Relaxed structures: SrLaVO4

The crystal structure of SrLaVO4 was changed from Cmmm to I4mm, Cmcm or Aem2. The composition was held, and the atoms and the lattice relaxed within each structure's symmetry.

SrLaVO4 (Fmm2), spin-polarized, unstable to distortion according to a learned potential, relaxed in r2SCAN:
{"group": "Fmm2", "cell": {"a": 5.469, "b": 5.471, "c": 12.58}, "sites": [["La", "4a", 0, 0, 0.2137], ["O", "4a", 0, 0, 0.028], ["O", "4a", 0, 0, 0.6921], ["O", "8b", 0.25, 0.25, 0.3526], ["Sr", "4a", 0, 0, 0.4993], ["V", "4a", 0, 0, 0.8591]]}

SrLaVO4 (started in Fmm2), spin-polarized, unstable to distortion according to a learned potential, relaxed in PBEsol (doubtful: it relaxed to a cell whose proportions differ from the given one's by over 8%):
{"group": "I4mm", "cell": {"a": 3.836, "c": 12.431}, "sites": [["La", "2a", 0, 0, 0.2145], ["O", "2a", 0, 0, 0.0265], ["O", "2a", 0, 0, 0.6926], ["O", "4b", 0, 0.5, 0.3529], ["Sr", "2a", 0, 0, 0.4993], ["V", "2a", 0, 0, 0.8586]]}
